Relaxed structures: BaSrHf2O6

Biaxial strain was applied to BaSrHf2O6 in the (110) plane. Positive strain is tensile. The atoms and the rest of the lattice relaxed, so that the only stress is the imposed one.

BaSrHf2O6 (Fm-3m), -0.8% biaxial strain in the (110) plane, relaxed in PBEsol (VASP):
{"group": "Immm", "cell": {"a": 5.789, "b": 5.868, "c": 8.186}, "sites": [["Ba", "2c", 0, 0, 0.5], ["Hf", "4j", 0, 0.5, 0.25], ["O", "2b", 0, 0.5, 0.5], ["O", "2d", 0, 0.5, 0], ["O", "8k", 0.25, 0.25, 0.25], ["Sr", "2a", 0, 0, 0]]}

BaSrHf2O6 (Fm-3m), +0.8% biaxial strain in the (110) plane, relaxed in PBEsol (VASP):
{"group": "Immm", "cell": {"a": 5.804, "b": 5.882, "c": 8.318}, "sites": [["Ba", "2c", 0, 0, 0.5], ["Hf", "4j", 0, 0.5, 0.25], ["O", "2b", 0, 0.5, 0.5], ["O", "2d", 0, 0.5, 0], ["O", "8k", 0.25, 0.25, 0.25], ["Sr", "2a", 0, 0, 0]]}

BaSrHf2O6 (Fm-3m), +1.6% biaxial strain in the (110) plane, relaxed in PBEsol (VASP):
{"group": "Immm", "cell": {"a": 5.773, "b": 5.929, "c": 8.384}, "sites": [["Ba", "2c", 0, 0, 0.5], ["Hf", "4j", 0, 0.5, 0.25], ["O", "2b", 0, 0.5, 0.5], ["O", "2d", 0, 0.5, 0], ["O", "8k", 0.25, 0.25, 0.25], ["Sr", "2a", 0, 0, 0]]}

BaSrHf2O6 (Fm-3m), +1.6% biaxial strain in the (110) plane, other dimensions held, relaxed in PBEsol (VASP):
{"group": "Immm", "cell": {"a": 5.835, "b": 5.929, "c": 8.384}, "sites": [["Ba", "2c", 0, 0, 0.5], ["Hf", "4j", 0, 0.5, 0.25], ["O", "2b", 0, 0.5, 0.5], ["O", "2d", 0, 0.5, 0], ["O", "8k", 0.25, 0.25, 0.25], ["Sr", "2a", 0, 0, 0]]}
